Relaxed structures: Y3Cu4Si4

In Y3Cu4Si4, one Y atom in 9 (12-fold site) was replaced by Ca, Gd or Lu. All runs used one cell of 33 atoms, in which the atoms and the lattice relaxed.

Ca substituting for Y (12-fold site) in Y3Cu4Si4 (C2/m), 1 in 9, relaxed in PBEsol:
33
Lattice="-4.0977 -6.4771 0 2.0489 3.2386 -6.771 8.1984 -6.479 0" pbc="T T T"
Si 4.09 -7.681 -6.763
Si 4.089 -5.273 -6.765
Si 8.208 -5.276 -6.763
Si 0.011 -1.205 -6.765
Si 4.102 -1.202 -6.77
Si 4.095 1.201 -6.77
Y 2.047 -6.481 -5.014
Y 6.149 -6.479 -5.021
Y 2.052 0.002 -5.014
Cu 4.095 -8.485 -4.474
Cu -0.001 -4.466 -4.49
Cu 4.095 -4.469 -4.483
Cu 8.203 -4.472 -4.474
Cu 0.004 -2.009 -4.483
Cu 4.1 -2.012 -4.49
Si -2.047 -3.236 -3.841
Si 2.05 -3.239 -3.839
Si 6.147 -3.242 -3.841
Si 0.001 -6.478 -2.935
Si 4.098 -6.468 -2.94
Si 0.001 -0.011 -2.94
Cu 2.047 -7.711 -2.292
Cu 6.155 -7.708 -2.29
Cu 2.052 -5.251 -2.284
Cu -2.045 -5.244 -2.292
Cu 6.143 -5.249 -2.29
Cu 2.048 -1.228 -2.284
Y 0.002 -3.24 -1.757
Y 4.097 -3.238 -1.757
Ca 4.1 -9.717 -1.749
Y 0.001 -6.478 -0.004
Y 4.105 -6.481 -0.003
Y 8.193 -6.477 -0.003

Ca substituting for Y (12-fold site) in Y3Cu4Si4 (C2/m), 1 in 9, relaxed in r2SCAN:
33
Lattice="-4.1323 -6.5295 0 2.0662 3.2648 -6.8393 8.2682 -6.5318 0" pbc="T T T"
Si 4.123 -7.731 -6.831
Si 4.122 -5.328 -6.831
Si 8.28 -5.332 -6.831
Si 0.013 -1.203 -6.831
Y 2.065 -6.535 -5.05
Y 6.201 -6.531 -5.058
Y 2.07 0.004 -5.05
Cu 4.13 -8.56 -4.53
Cu 0 -4.495 -4.547
Cu 4.129 -4.502 -4.535
Cu 8.273 -4.503 -4.53
Cu 0.006 -2.029 -4.535
Cu 4.134 -2.036 -4.547
Si -2.063 -3.262 -3.886
Si 2.067 -3.266 -3.883
Si 6.198 -3.269 -3.886
Si 0.001 -6.53 -2.959
Si 4.133 -6.521 -2.963
Si 0.002 -0.01 -2.963
Cu 2.064 -7.767 -2.304
Cu 6.209 -7.765 -2.304
Cu -2.062 -5.293 -2.304
Cu 2.07 -5.297 -2.299
Cu 6.194 -5.297 -2.304
Cu 2.065 -1.234 -2.299
Ca 4.135 -9.796 -1.78
Y 0.001 -3.266 -1.788
Y 4.134 -3.265 -1.788
Y 0.001 -6.53 -0.004
Y 4.14 -6.535 -0.003
Y 8.263 -6.528 -0.003
Si 2.07 -4.465 0
Si 2.064 -2.066 0

Ca substituting for Y (12-fold site) in Y3Cu4Si4 (C2/m), 1 in 9, relaxed in HSE06:
33
Lattice="-4.1422 -6.56 0 2.0711 3.28 -6.8696 8.2875 -6.562 0" pbc="T T T"
Si 4.13 -7.757 -6.858
Si 4.126 -5.36 -6.859
Si 8.301 -5.366 -6.858
Si 0.019 -1.201 -6.859
Y 2.07 -6.566 -5.071
Y 6.216 -6.562 -5.078
Y 2.075 0.005 -5.071
Cu 0.001 -4.521 -4.568
Cu 4.135 -4.527 -4.557
Cu 0.009 -2.034 -4.557
Cu 4.143 -2.041 -4.568
Cu 4.142 -8.595 -4.548
Cu 8.29 -4.529 -4.548
Si -2.063 -3.277 -3.91
Si 2.072 -3.281 -3.902
Si 6.207 -3.285 -3.91
Si 0.001 -6.561 -2.973
Si 4.143 -6.547 -2.977
Si 0.002 -0.014 -2.977
Cu 2.071 -7.809 -2.314
Cu 6.216 -7.806 -2.312
Cu -2.069 -5.312 -2.314
Cu 2.075 -5.317 -2.309
Cu 6.216 -5.317 -2.312
Cu 2.069 -1.244 -2.309
Ca 4.145 -9.842 -1.789
Y -0.001 -3.281 -1.798
Y 4.145 -3.28 -1.798
Y 0.001 -6.561 -0.006
Y 4.151 -6.563 -0.002
Y 8.28 -6.561 -0.002
Si 2.076 -4.476 -0.001
Si 2.068 -2.085 -0.001

Gd substituting for Y (12-fold site) in Y3Cu4Si4 (C2/m), 1 in 9, spin-polarized, relaxed in PBEsol:
33
Lattice="-4.1003 -6.4708 0 2.0502 3.2354 -6.7738 8.2003 -6.4707 0" pbc="T T T"
Si 4.095 -5.27 -6.769
Y -2.047 -3.235 -6.772
Y 2.05 -3.235 -6.773
Y 6.147 -3.236 -6.772
Si 0.005 -1.2 -6.769
Y 2.047 -6.475 -5.014
Y 6.15 -6.471 -5.015
Y 2.053 0.004 -5.014
Cu 4.1 -8.478 -4.495
Cu 0.002 -4.462 -4.489
Cu 4.095 -4.47 -4.481
Cu 8.201 -4.463 -4.495
Cu 0.005 -2.001 -4.481
Cu 4.098 -2.009 -4.489
Si -2.045 -3.235 -3.845
Si 2.05 -3.235 -3.843
Si 6.145 -3.236 -3.845
Si 0 -6.471 -2.931
Si 4.098 -6.48 -2.93
Si 8.202 -6.461 -2.93
Cu 2.041 -7.698 -2.283
Cu 6.159 -7.699 -2.288
Cu -2.041 -5.244 -2.283
Cu 2.052 -5.239 -2.291
Cu 6.142 -5.243 -2.288
Cu 2.048 -1.232 -2.291
Gd 4.1 -9.706 -1.761
Y 0.001 -3.235 -1.757
Y 4.099 -3.235 -1.757
Si 2.047 -10.908 0
Si 6.153 -8.504 0
Si 2.05 -4.437 -0.001
Si 2.05 -2.033 -0.001

Gd substituting for Y (12-fold site) in Y3Cu4Si4 (C2/m), 1 in 9, spin-polarized, relaxed in r2SCAN:
33
Lattice="-4.1364 -6.5273 0 2.0682 3.2636 -6.8359 8.2701 -6.5255 0" pbc="T T T"
Si 4.13 -7.729 -6.835
Si 4.128 -5.325 -6.831
Si 8.274 -5.322 -6.835
Y -2.065 -3.263 -6.835
Y 2.067 -3.263 -6.834
Y 6.199 -3.264 -6.835
Si 0.007 -1.201 -6.831
Y 2.063 -6.531 -5.05
Y 6.202 -6.526 -5.05
Y 2.071 0.005 -5.05
Cu 4.134 -8.555 -4.542
Cu 0.002 -4.496 -4.535
Cu 4.129 -4.503 -4.528
Cu 8.271 -4.496 -4.542
Cu 0.005 -2.023 -4.528
Cu 4.132 -2.03 -4.535
Si -2.061 -3.263 -3.886
Si 2.067 -3.263 -3.882
Si 6.196 -3.263 -3.886
Si -0.001 -6.527 -2.953
Si 4.132 -6.534 -2.953
Si 8.272 -6.517 -2.953
Cu 2.057 -7.758 -2.299
Cu 6.212 -7.759 -2.303
Cu -2.059 -5.295 -2.299
Cu 2.069 -5.288 -2.307
Cu 6.193 -5.292 -2.303
Cu 2.066 -1.238 -2.307
Gd 4.134 -9.789 -1.788
Y 0 -3.263 -1.784
Y 4.134 -3.263 -1.784
Si 2.067 -4.465 -0.001
Si 2.068 -2.061 -0.001

Gd substituting for Y (12-fold site) in Y3Cu4Si4 (C2/m), 1 in 9, spin-polarized, relaxed in HSE06:
33
Lattice="-4.1457 -6.5574 0 2.0729 3.2787 -6.8629 8.2862 -6.5541 0" pbc="T T T"
Si 4.136 -7.757 -6.862
Si 4.134 -5.356 -6.856
Si 8.292 -5.352 -6.862
Y -2.069 -3.278 -6.862
Y 2.071 -3.278 -6.861
Y 6.211 -3.277 -6.862
Si 0.009 -1.199 -6.856
Y 2.066 -6.56 -5.07
Y 6.214 -6.555 -5.07
Y 2.076 0.005 -5.07
Cu 4.14 -8.589 -4.56
Cu 0.003 -4.521 -4.552
Cu 8.289 -4.52 -4.56
Cu 4.139 -2.034 -4.552
Cu 4.138 -4.528 -4.544
Cu 0.005 -2.028 -4.544
Si -2.065 -3.278 -3.903
Si 2.071 -3.278 -3.897
Si 6.207 -3.277 -3.903
Si -0.002 -6.556 -2.965
Si 4.139 -6.565 -2.964
Si 8.289 -6.544 -2.964
Cu 2.058 -7.796 -2.309
Cu 6.228 -7.797 -2.314
Cu -2.062 -5.316 -2.309
Cu 2.072 -5.307 -2.317
Cu 6.2 -5.312 -2.314
Cu 2.071 -1.248 -2.317
Gd 4.141 -9.833 -1.794
Y 0 -3.278 -1.79
Y 4.142 -3.277 -1.79
Si 2.071 -4.478 -0.001
Si 2.071 -2.077 -0.001

Lu substituting for Y (12-fold site) in Y3Cu4Si4 (C2/m), 1 in 9, relaxed in PBEsol:
33
Lattice="-4.0826 -6.4708 0 2.0413 3.2354 -6.7518 8.1657 -6.4712 0" pbc="T T T"
Y 6.133 -3.232 -6.751
Y 10.198 -3.24 -6.751
Si 4.086 -1.202 -6.75
Si 4.08 1.201 -6.75
Y 2.05 -6.462 -5.006
Y 6.124 -6.471 -5.004
Y 2.033 -0.009 -5.006
Cu -0.009 -4.471 -4.465
Cu 4.092 -4.456 -4.483
Cu -0.009 -2.015 -4.483
Cu 4.092 -2 -4.465
Cu 4.085 -8.471 -4.447
Cu 8.163 -4.471 -4.447
Si 6.109 -9.706 -3.818
Si 2.041 -3.236 -3.834
Si 6.14 -3.236 -3.818
Si 0 -6.471 -2.921
Si 4.088 -6.447 -2.921
Si -0.005 -0.024 -2.921
Cu 2.067 -7.711 -2.292
Cu 6.094 -7.707 -2.28
Cu -2.067 -5.231 -2.292
Cu 2.038 -5.246 -2.276
Cu 6.155 -5.235 -2.28
Cu 2.045 -1.225 -2.276
Y -0.001 -3.234 -1.753
Y 4.084 -3.237 -1.753
Lu 4.083 -9.707 -1.744
Si 2.058 -10.903 -0.004
Si 2.059 -8.504 -0.016
Si 6.108 -8.51 -0.004
Y 0 -6.471 -0.004
Si -2.059 -4.438 -0.016

Lu substituting for Y (12-fold site) in Y3Cu4Si4 (C2/m), 1 in 9, relaxed in r2SCAN:
33
Lattice="-4.1173 -6.5251 0 2.0587 3.2625 -6.8116 8.2327 -6.5239 0" pbc="T T T"
Si 4.12 -1.201 -6.809
Si 4.114 1.202 -6.809
Y 2.067 -6.515 -5.04
Y 6.174 -6.524 -5.039
Y 2.049 -0.009 -5.04
Cu 4.119 -8.546 -4.487
Cu -0.01 -4.504 -4.51
Cu 4.127 -4.488 -4.528
Cu 8.23 -4.502 -4.487
Cu -0.011 -2.037 -4.528
Cu 4.126 -2.021 -4.51
Si 6.156 -9.787 -3.854
Si 2.058 -3.262 -3.872
Si 6.192 -3.261 -3.854
Si -0.001 -6.525 -2.944
Si 4.122 -6.501 -2.942
Si -0.006 -0.023 -2.942
Cu 2.086 -7.773 -2.309
Cu 6.141 -7.767 -2.296
Cu -2.088 -5.276 -2.309
Cu 2.054 -5.296 -2.289
Cu 6.208 -5.281 -2.296
Cu 2.062 -1.228 -2.289
Lu 4.116 -9.787 -1.77
Y -0.002 -3.261 -1.779
Y 4.118 -3.263 -1.779
Si 2.075 -10.984 -0.006
Si 2.076 -8.584 -0.017
Si 6.157 -8.59 -0.006
Y -0.001 -6.525 -0.005
Y 4.125 -6.521 0.001
Y 8.224 -6.527 0.001
Si -2.077 -4.465 -0.017

Lu substituting for Y (12-fold site) in Y3Cu4Si4 (C2/m), 1 in 9, relaxed in HSE06:
33
Lattice="-4.1284 -6.556 0 2.0642 3.278 -6.8411 8.252 -6.5529 0" pbc="T T T"
Si 4.129 -1.199 -6.839
Si 4.124 1.201 -6.839
Y 6.189 -6.553 -5.061
Y 2.069 -6.548 -5.061
Y 2.056 -0.006 -5.061
Cu 4.126 -8.582 -4.514
Cu -0.007 -4.528 -4.529
Cu 4.134 -4.514 -4.543
Cu 8.251 -4.525 -4.514
Cu -0.009 -2.04 -4.543
Cu 4.133 -2.026 -4.529
Si 6.175 -9.832 -3.875
Si 2.063 -3.277 -3.888
Si 6.202 -3.275 -3.875
Si -0.002 -6.555 -2.956
Si 4.13 -6.536 -2.956
Si -0.004 -0.018 -2.956
Cu 2.083 -7.809 -2.316
Cu 6.165 -7.805 -2.307
Cu -2.087 -5.301 -2.316
Cu 2.059 -5.313 -2.303
Cu 6.213 -5.302 -2.307
Cu 2.066 -1.241 -2.303
Lu 4.124 -9.831 -1.778
Y -0.002 -3.277 -1.785
Y 4.127 -3.277 -1.785
Si 2.075 -11.029 -0.004
Si 2.075 -8.63 -0.012
Si 6.174 -8.634 -0.004
Y -0.002 -6.555 -0.004
Y 4.132 -6.551 0
Y 8.245 -6.555 0
Si -2.078 -4.48 -0.012
